Relaxed structures: InGa3As2Sb2

Biaxial strain was applied to InGa3As2Sb2 in the (001) plane. Positive strain is tensile. Indices refer to the conventional cell of the ordered crystal (Pm). On the hexagonal axes of the simpler crystal in which Ga and In aren't told apart, (001) is of the type {0001}. The atoms and the rest of the lattice relaxed, so that the only stress is the imposed one.

InGa3As2Sb2 (Pm), -1% biaxial strain in the (001) plane, relaxed in PBE (VASP):
{"group": "Pm", "cell": {"a": 7.417, "b": 4.262, "c": 7.526, "beta": 109.25}, "sites": [["As", "1a", 0.6238, 0, 0.8723], ["As", "1b", 0.1301, 0.5, 0.8896], ["Ga", "1a", 0.5058, 0, 0.5158], ["Ga", "1a", 0.9944, 0, 0.9862], ["Ga", "1b", 0.4958, 0.5, 0.9861], ["In", "1b", 0.0052, 0.5, 0.5197], ["Sb", "1a", 0.1329, 0, 0.3624], ["Sb", "1b", 0.612, 0.5, 0.3679]]}

InGa3As2Sb2 (Pm), -2% biaxial strain in the (001) plane, relaxed in PBE (VASP):
{"group": "Pm", "cell": {"a": 7.342, "b": 4.219, "c": 7.555, "beta": 108.99}, "sites": [["As", "1a", 0.623, 0, 0.8708], ["As", "1b", 0.1303, 0.5, 0.8899], ["Ga", "1a", 0.5058, 0, 0.5161], ["Ga", "1a", 0.9938, 0, 0.9867], ["Ga", "1b", 0.4967, 0.5, 0.9868], ["In", "1b", 0.0064, 0.5, 0.5227], ["Sb", "1a", 0.1318, 0, 0.3607], ["Sb", "1b", 0.612, 0.5, 0.3664]]}

InGa3As2Sb2 (Pm), -3% biaxial strain in the (001) plane, relaxed in PBE (VASP):
{"group": "Pm", "cell": {"a": 7.267, "b": 4.176, "c": 7.59, "beta": 108.72}, "sites": [["As", "1a", 0.6221, 0, 0.8689], ["As", "1b", 0.1307, 0.5, 0.8903], ["Ga", "1a", 0.5057, 0, 0.5162], ["Ga", "1a", 0.9932, 0, 0.9874], ["Ga", "1b", 0.498, 0.5, 0.9875], ["In", "1b", 0.0076, 0.5, 0.5261], ["Sb", "1a", 0.1305, 0, 0.3591], ["Sb", "1b", 0.6121, 0.5, 0.3646]]}

InGa3As2Sb2 (Pm), -3% biaxial strain in the (001) plane, other dimensions held, relaxed in PBE (VASP):
{"group": "Pm", "cell": {"a": 7.267, "b": 4.176, "c": 7.473, "beta": 108.97}, "sites": [["As", "1a", 0.6228, 0, 0.8706], ["As", "1b", 0.1308, 0.5, 0.8912], ["Ga", "1a", 0.5058, 0, 0.5161], ["Ga", "1a", 0.9931, 0, 0.9861], ["Ga", "1b", 0.4971, 0.5, 0.9866], ["In", "1b", 0.0068, 0.5, 0.5238], ["Sb", "1a", 0.1314, 0, 0.3598], ["Sb", "1b", 0.612, 0.5, 0.3656]]}
